Relaxed structures: Hg2Cd3Te5

Biaxial strain was applied to Hg2Cd3Te5 in the (11-20) plane. Positive strain is tensile. Indices refer to the conventional cell of the ordered crystal (R3m). On the cubic axes of the simpler crystal in which Cd and Hg aren't told apart, (11-20) is of the type {110}. The atoms and the rest of the lattice relaxed, so that the only stress is the imposed one.

Hg2Cd3Te5 (R3m), relaxed in SOGGA (VASP):
{"group": "R3m", "cell": {"a": 4.584, "c": 55.974}, "sites": [["Cd", "3a", 0, 0, 0.1], ["Cd", "3a", 0, 0, 0.2999], ["Cd", "3a", 0, 0, 0.4999], ["Hg", "3a", 0, 0, 0.7], ["Hg", "3a", 0, 0, 0.8999], ["Te", "3a", 0, 0, 0.1501], ["Te", "3a", 0, 0, 0.35], ["Te", "3a", 0, 0, 0.55], ["Te", "3a", 0, 0, 0.7502], ["Te", "3a", 0, 0, 0.9501]]}

Hg2Cd3Te5 (R3m), relaxed in BLYP+D3(BJ) (SIESTA):
{"group": "R3m", "cell": {"a": 4.636, "c": 56.487}, "sites": [["Cd", "3a", 0, 0, 0.1002], ["Cd", "3a", 0, 0, 0.2999], ["Cd", "3a", 0, 0, 0.4996], ["Hg", "3a", 0, 0, 0.7], ["Hg", "3a", 0, 0, 0.8998], ["Te", "3a", 0, 0, 0.1502], ["Te", "3a", 0, 0, 0.3499], ["Te", "3a", 0, 0, 0.5497], ["Te", "3a", 0, 0, 0.7505], ["Te", "3a", 0, 0, 0.9503]]}

Hg2Cd3Te5 (R3m), -1% biaxial strain in the (11-20) plane, relaxed in HSE06 (VASP):
{"group": "Cm", "cell": {"a": 7.961, "b": 4.683, "c": 18.929, "beta": 98.06}, "sites": [["Cd", "2a", 0.199, 0.5, 0.1007], ["Cd", "2a", 0.3988, 0.5, 0.7006], ["Cd", "2a", 0.4991, 0, 0.5005], ["Hg", "2a", 0.0989, 0, 0.3004], ["Hg", "2a", 0.2987, 0, 0.9004], ["Te", "2a", 0.051, 0, 0.1494], ["Te", "2a", 0.1511, 0.5, 0.9496], ["Te", "2a", 0.2509, 0, 0.7494], ["Te", "2a", 0.3512, 0.5, 0.5495], ["Te", "2a", 0.4513, 0, 0.3495]]}

Hg2Cd3Te5 (R3m), -1% biaxial strain in the (11-20) plane, relaxed in PBEsol (VASP):
{"group": "Cm", "cell": {"a": 7.894, "b": 4.648, "c": 18.737, "beta": 98.07}, "sites": [["Cd", "2a", 0.1988, 0.5, 0.1008], ["Cd", "2a", 0.3987, 0.5, 0.7004], ["Cd", "2a", 0.4989, 0, 0.5007], ["Hg", "2a", 0.0988, 0, 0.3006], ["Hg", "2a", 0.2988, 0, 0.9004], ["Te", "2a", 0.051, 0, 0.1491], ["Te", "2a", 0.1515, 0.5, 0.9498], ["Te", "2a", 0.2509, 0, 0.7489], ["Te", "2a", 0.3512, 0.5, 0.5493], ["Te", "2a", 0.4514, 0, 0.3499]]}

Hg2Cd3Te5 (R3m), -1% biaxial strain in the (11-20) plane, relaxed in r2SCAN (VASP):
{"group": "Cm", "cell": {"a": 7.968, "b": 4.691, "c": 18.922, "beta": 98.07}, "sites": [["Cd", "2a", 0.1988, 0.5, 0.1008], ["Cd", "2a", 0.3988, 0.5, 0.7006], ["Cd", "2a", 0.4991, 0, 0.5007], ["Hg", "2a", 0.0988, 0, 0.3005], ["Hg", "2a", 0.2988, 0, 0.9004], ["Te", "2a", 0.0509, 0, 0.1491], ["Te", "2a", 0.1513, 0.5, 0.9498], ["Te", "2a", 0.2509, 0, 0.749], ["Te", "2a", 0.3513, 0.5, 0.5494], ["Te", "2a", 0.4514, 0, 0.3499]]}

Hg2Cd3Te5 (R3m), -1% biaxial strain in the (11-20) plane, relaxed in SOGGA (VASP):
{"group": "Cm", "cell": {"a": 7.859, "b": 4.63, "c": 18.654, "beta": 98.07}, "sites": [["Cd", "2a", 0.1986, 0.5, 0.1008], ["Cd", "2a", 0.3986, 0.5, 0.7005], ["Cd", "2a", 0.4989, 0, 0.5007], ["Hg", "2a", 0.0988, 0, 0.3006], ["Hg", "2a", 0.2989, 0, 0.9005], ["Te", "2a", 0.0509, 0, 0.1491], ["Te", "2a", 0.1516, 0.5, 0.9497], ["Te", "2a", 0.251, 0, 0.749], ["Te", "2a", 0.3513, 0.5, 0.5493], ["Te", "2a", 0.4515, 0, 0.3497]]}

Hg2Cd3Te5 (R3m), -1% biaxial strain in the (11-20) plane, relaxed in BLYP+D3(BJ) (SIESTA):
{"group": "Cm", "cell": {"a": 7.949, "b": 4.687, "c": 18.835, "beta": 98.09}, "sites": [["Cd", "2a", 0.1979, 0.5, 0.1009], ["Cd", "2a", 0.398, 0.5, 0.6999], ["Cd", "2a", 0.4989, 0, 0.5016], ["Hg", "2a", 0.0988, 0, 0.3012], ["Hg", "2a", 0.2994, 0, 0.9006], ["Te", "2a", 0.0505, 0, 0.1487], ["Te", "2a", 0.1525, 0.5, 0.9498], ["Te", "2a", 0.2506, 0, 0.7481], ["Te", "2a", 0.3513, 0.5, 0.5488], ["Te", "2a", 0.4521, 0, 0.3504]]}

Hg2Cd3Te5 (R3m), +1% biaxial strain in the (11-20) plane, relaxed in HSE06 (VASP):
{"group": "Cm", "cell": {"a": 8.122, "b": 4.604, "c": 19.312, "beta": 98.06}, "sites": [["Cd", "2a", 0.0987, 0, 0.3], ["Cd", "2a", 0.299, 0, 0.9], ["Cd", "2a", 0.4991, 0, 0.5003], ["Hg", "2a", 0.1987, 0.5, 0.1003], ["Hg", "2a", 0.399, 0.5, 0.7004], ["Te", "2a", 0.0513, 0.5, 0.6499], ["Te", "2a", 0.1512, 0, 0.4497], ["Te", "2a", 0.2508, 0.5, 0.2497], ["Te", "2a", 0.351, 0, 0.0498], ["Te", "2a", 0.4512, 0.5, 0.8498]]}

Hg2Cd3Te5 (R3m), +1% biaxial strain in the (11-20) plane, relaxed in PBEsol (VASP):
{"group": "Cm", "cell": {"a": 8.053, "b": 4.561, "c": 19.115, "beta": 98.07}, "sites": [["Cd", "2a", 0.0987, 0, 0.3002], ["Cd", "2a", 0.2988, 0, 0.9], ["Cd", "2a", 0.4988, 0, 0.5001], ["Hg", "2a", 0.1988, 0.5, 0.1004], ["Hg", "2a", 0.3988, 0.5, 0.7003], ["Te", "2a", 0.0512, 0.5, 0.6495], ["Te", "2a", 0.1512, 0, 0.4498], ["Te", "2a", 0.2512, 0.5, 0.2502], ["Te", "2a", 0.3513, 0, 0.0495], ["Te", "2a", 0.4512, 0.5, 0.85]]}

Hg2Cd3Te5 (R3m), +1% biaxial strain in the (11-20) plane, relaxed in r2SCAN (VASP):
{"group": "Cm", "cell": {"a": 8.129, "b": 4.606, "c": 19.305, "beta": 98.07}, "sites": [["Cd", "2a", 0.0987, 0, 0.3001], ["Cd", "2a", 0.2988, 0, 0.9], ["Cd", "2a", 0.499, 0, 0.5001], ["Hg", "2a", 0.1989, 0.5, 0.1005], ["Hg", "2a", 0.3988, 0.5, 0.7004], ["Te", "2a", 0.0511, 0.5, 0.6495], ["Te", "2a", 0.1513, 0, 0.4498], ["Te", "2a", 0.2511, 0.5, 0.2502], ["Te", "2a", 0.3511, 0, 0.0495], ["Te", "2a", 0.4512, 0.5, 0.8501]]}

Hg2Cd3Te5 (R3m), +1% biaxial strain in the (11-20) plane, relaxed in SOGGA (VASP):
{"group": "Cm", "cell": {"a": 8.018, "b": 4.541, "c": 19.031, "beta": 98.07}, "sites": [["Cd", "2a", 0.0986, 0, 0.3002], ["Cd", "2a", 0.2987, 0, 0.9001], ["Cd", "2a", 0.4988, 0, 0.5002], ["Hg", "2a", 0.1989, 0.5, 0.1004], ["Hg", "2a", 0.3988, 0.5, 0.7003], ["Te", "2a", 0.0513, 0.5, 0.6496], ["Te", "2a", 0.1512, 0, 0.4498], ["Te", "2a", 0.2511, 0.5, 0.25], ["Te", "2a", 0.3514, 0, 0.0496], ["Te", "2a", 0.4512, 0.5, 0.8499]]}

Hg2Cd3Te5 (R3m), +1% biaxial strain in the (11-20) plane, relaxed in BLYP+D3(BJ) (SIESTA):
{"group": "Cm", "cell": {"a": 8.11, "b": 4.59, "c": 19.216, "beta": 98.09}, "sites": [["Cd", "2a", 0.0989, 0, 0.301], ["Cd", "2a", 0.2985, 0, 0.9001], ["Cd", "2a", 0.4983, 0, 0.4994], ["Hg", "2a", 0.1986, 0.5, 0.1004], ["Hg", "2a", 0.3984, 0.5, 0.6999], ["Te", "2a", 0.0513, 0.5, 0.6487], ["Te", "2a", 0.1515, 0, 0.4502], ["Te", "2a", 0.2517, 0.5, 0.2507], ["Te", "2a", 0.3515, 0, 0.0492], ["Te", "2a", 0.4514, 0.5, 0.8503]]}

Hg2Cd3Te5 (R3m), +2% biaxial strain in the (11-20) plane, relaxed in HSE06 (VASP):
{"group": "Cm", "cell": {"a": 8.203, "b": 4.568, "c": 19.503, "beta": 98.06}, "sites": [["Cd", "2a", 0.0975, 0, 0.3002], ["Cd", "2a", 0.2981, 0, 0.9003], ["Cd", "2a", 0.4984, 0, 0.5006], ["Hg", "2a", 0.1977, 0.5, 0.1006], ["Hg", "2a", 0.3981, 0.5, 0.7007], ["Te", "2a", 0.0524, 0.5, 0.6497], ["Te", "2a", 0.1523, 0, 0.4494], ["Te", "2a", 0.2515, 0.5, 0.2494], ["Te", "2a", 0.352, 0, 0.0495], ["Te", "2a", 0.452, 0.5, 0.8495]]}

Hg2Cd3Te5 (R3m), +2% biaxial strain in the (11-20) plane, relaxed in PBEsol (VASP):
{"group": "Cm", "cell": {"a": 8.133, "b": 4.522, "c": 19.304, "beta": 98.07}, "sites": [["Cd", "2a", 0.0973, 0, 0.3005], ["Cd", "2a", 0.2978, 0, 0.9004], ["Cd", "2a", 0.4981, 0, 0.5004], ["Hg", "2a", 0.1978, 0.5, 0.1008], ["Hg", "2a", 0.3979, 0.5, 0.7006], ["Te", "2a", 0.0524, 0.5, 0.6492], ["Te", "2a", 0.1524, 0, 0.4495], ["Te", "2a", 0.2518, 0.5, 0.2498], ["Te", "2a", 0.3523, 0, 0.0492], ["Te", "2a", 0.4522, 0.5, 0.8496]]}

Hg2Cd3Te5 (R3m), +2% biaxial strain in the (11-20) plane, relaxed in r2SCAN (VASP):
{"group": "Cm", "cell": {"a": 8.209, "b": 4.567, "c": 19.496, "beta": 98.07}, "sites": [["Cd", "2a", 0.0977, 0, 0.3004], ["Cd", "2a", 0.2978, 0, 0.9003], ["Cd", "2a", 0.4981, 0, 0.5004], ["Hg", "2a", 0.1979, 0.5, 0.1008], ["Hg", "2a", 0.398, 0.5, 0.7007], ["Te", "2a", 0.0522, 0.5, 0.6492], ["Te", "2a", 0.1523, 0, 0.4495], ["Te", "2a", 0.252, 0.5, 0.2498], ["Te", "2a", 0.3521, 0, 0.0492], ["Te", "2a", 0.4521, 0.5, 0.8497]]}

Hg2Cd3Te5 (R3m), +2% biaxial strain in the (11-20) plane, relaxed in SOGGA (VASP):
{"group": "Cm", "cell": {"a": 8.098, "b": 4.5, "c": 19.22, "beta": 98.07}, "sites": [["Cd", "2a", 0.097, 0, 0.3005], ["Cd", "2a", 0.2978, 0, 0.9004], ["Cd", "2a", 0.498, 0, 0.5006], ["Hg", "2a", 0.1977, 0.5, 0.1007], ["Hg", "2a", 0.3979, 0.5, 0.7007], ["Te", "2a", 0.0527, 0.5, 0.6493], ["Te", "2a", 0.1525, 0, 0.4495], ["Te", "2a", 0.2516, 0.5, 0.2496], ["Te", "2a", 0.3525, 0, 0.0493], ["Te", "2a", 0.4523, 0.5, 0.8495]]}

Hg2Cd3Te5 (R3m), +2% biaxial strain in the (11-20) plane, relaxed in BLYP+D3(BJ) (SIESTA):
{"group": "Cm", "cell": {"a": 8.19, "b": 4.539, "c": 19.406, "beta": 98.09}, "sites": [["Cd", "2a", 0.0982, 0, 0.3014], ["Cd", "2a", 0.2982, 0, 0.9006], ["Cd", "2a", 0.4976, 0, 0.5], ["Hg", "2a", 0.1957, 0.5, 0.1009], ["Hg", "2a", 0.3961, 0.5, 0.7005], ["Te", "2a", 0.0521, 0.5, 0.6484], ["Te", "2a", 0.1533, 0, 0.4496], ["Te", "2a", 0.2535, 0.5, 0.2501], ["Te", "2a", 0.3517, 0, 0.0488], ["Te", "2a", 0.4536, 0.5, 0.8496]]}

Hg2Cd3Te5 (R3m), +2% biaxial strain in the (11-20) plane, other dimensions held, relaxed in HSE06 (VASP):
{"group": "Cm", "cell": {"a": 8.203, "b": 4.643, "c": 19.503, "beta": 98.06}, "sites": [["Cd", "2a", 0.0986, 0, 0.2999], ["Cd", "2a", 0.2991, 0, 0.9], ["Cd", "2a", 0.4992, 0, 0.5003], ["Hg", "2a", 0.1986, 0.5, 0.1003], ["Hg", "2a", 0.399, 0.5, 0.7004], ["Te", "2a", 0.0514, 0.5, 0.65], ["Te", "2a", 0.1512, 0, 0.4497], ["Te", "2a", 0.2508, 0.5, 0.2497], ["Te", "2a", 0.351, 0, 0.0498], ["Te", "2a", 0.4512, 0.5, 0.8498]]}

Hg2Cd3Te5 (R3m), +2% biaxial strain in the (11-20) plane, other dimensions held, relaxed in PBEsol (VASP):
{"group": "Cm", "cell": {"a": 8.133, "b": 4.603, "c": 19.304, "beta": 98.07}, "sites": [["Cd", "2a", 0.0986, 0, 0.3002], ["Cd", "2a", 0.2989, 0, 0.9], ["Cd", "2a", 0.4988, 0, 0.5001], ["Hg", "2a", 0.1989, 0.5, 0.1004], ["Hg", "2a", 0.3991, 0.5, 0.7002], ["Te", "2a", 0.0513, 0.5, 0.6495], ["Te", "2a", 0.1511, 0, 0.4499], ["Te", "2a", 0.2509, 0.5, 0.2501], ["Te", "2a", 0.3512, 0, 0.0496], ["Te", "2a", 0.4512, 0.5, 0.85]]}

Hg2Cd3Te5 (R3m), +2% biaxial strain in the (11-20) plane, other dimensions held, relaxed in r2SCAN (VASP):
{"group": "Cm", "cell": {"a": 8.209, "b": 4.647, "c": 19.496, "beta": 98.07}, "sites": [["Cd", "2a", 0.0987, 0, 0.3001], ["Cd", "2a", 0.2988, 0, 0.8999], ["Cd", "2a", 0.4989, 0, 0.5001], ["Hg", "2a", 0.199, 0.5, 0.1004], ["Hg", "2a", 0.3991, 0.5, 0.7003], ["Te", "2a", 0.0511, 0.5, 0.6495], ["Te", "2a", 0.1511, 0, 0.4498], ["Te", "2a", 0.251, 0.5, 0.2502], ["Te", "2a", 0.351, 0, 0.0495], ["Te", "2a", 0.4511, 0.5, 0.8501]]}

Hg2Cd3Te5 (R3m), +2% biaxial strain in the (11-20) plane, other dimensions held, relaxed in SOGGA (VASP):
{"group": "Cm", "cell": {"a": 8.098, "b": 4.583, "c": 19.22, "beta": 98.07}, "sites": [["Cd", "2a", 0.0985, 0, 0.3002], ["Cd", "2a", 0.2989, 0, 0.9001], ["Cd", "2a", 0.4988, 0, 0.5002], ["Hg", "2a", 0.1988, 0.5, 0.1003], ["Hg", "2a", 0.399, 0.5, 0.7002], ["Te", "2a", 0.0514, 0.5, 0.6497], ["Te", "2a", 0.1512, 0, 0.4499], ["Te", "2a", 0.2509, 0.5, 0.2499], ["Te", "2a", 0.3512, 0, 0.0497], ["Te", "2a", 0.4513, 0.5, 0.8499]]}

Hg2Cd3Te5 (R3m), +2% biaxial strain in the (11-20) plane, other dimensions held, relaxed in BLYP+D3(BJ) (SIESTA):
{"group": "Cm", "cell": {"a": 8.19, "b": 4.636, "c": 19.406, "beta": 98.09}, "sites": [["Cd", "2a", 0.0988, 0, 0.3009], ["Cd", "2a", 0.2986, 0, 0.9002], ["Cd", "2a", 0.4988, 0, 0.4996], ["Hg", "2a", 0.1985, 0.5, 0.1003], ["Hg", "2a", 0.3983, 0.5, 0.6999], ["Te", "2a", 0.051, 0.5, 0.6489], ["Te", "2a", 0.1518, 0, 0.4501], ["Te", "2a", 0.2515, 0.5, 0.2505], ["Te", "2a", 0.3512, 0, 0.0494], ["Te", "2a", 0.4514, 0.5, 0.8501]]}
